Relaxed structures: SrMgAg2Si2

In SrMgAg2Si2, a fraction x of the Ag atoms was replaced by Zn. Every composition used one cell of 12 atoms with 4 of these sites, and the atoms and the lattice relaxed.

SrMgAg2Si2 (C2/m), relaxed in PBEsol:
{"group": "C2/m", "cell": {"a": 7.568, "b": 4.371, "c": 7.306, "beta": 90.01}, "sites": [["Ag", "4i", 0.1667, 0.5, 0.3237], ["Mg", "2c", 0, 0, 0.5], ["Si", "4i", 0.1669, 0.5, 0.7194], ["Sr", "2a", 0, 0, 0]]}

SrMgZnAgSi2 (Cm), relaxed in PBEsol:
{"group": "Cm", "cell": {"a": 7.412, "b": 4.279, "c": 7.501, "beta": 90.02}, "sites": [["Ag", "2a", 0.1665, 0.5, 0.6731], ["Mg", "2a", 0.4999, 0.5, 0.5096], ["Si", "2a", 0.1668, 0.5, 0.2819], ["Si", "2a", 0.3333, 0, 0.7356], ["Sr", "2a", 0, 0, 0.9994], ["Zn", "2a", 0.3334, 0, 0.3004]]}

SrMgZn2Si2 (C2/m), relaxed in PBEsol:
{"group": "C2/m", "cell": {"a": 7.259, "b": 4.212, "c": 7.658, "beta": 90.15}, "sites": [["Mg", "2c", 0, 0, 0.5], ["Si", "4i", 0.1676, 0.5, 0.273], ["Sr", "2a", 0, 0, 0], ["Zn", "4i", 0.1663, 0.5, 0.6927]]}
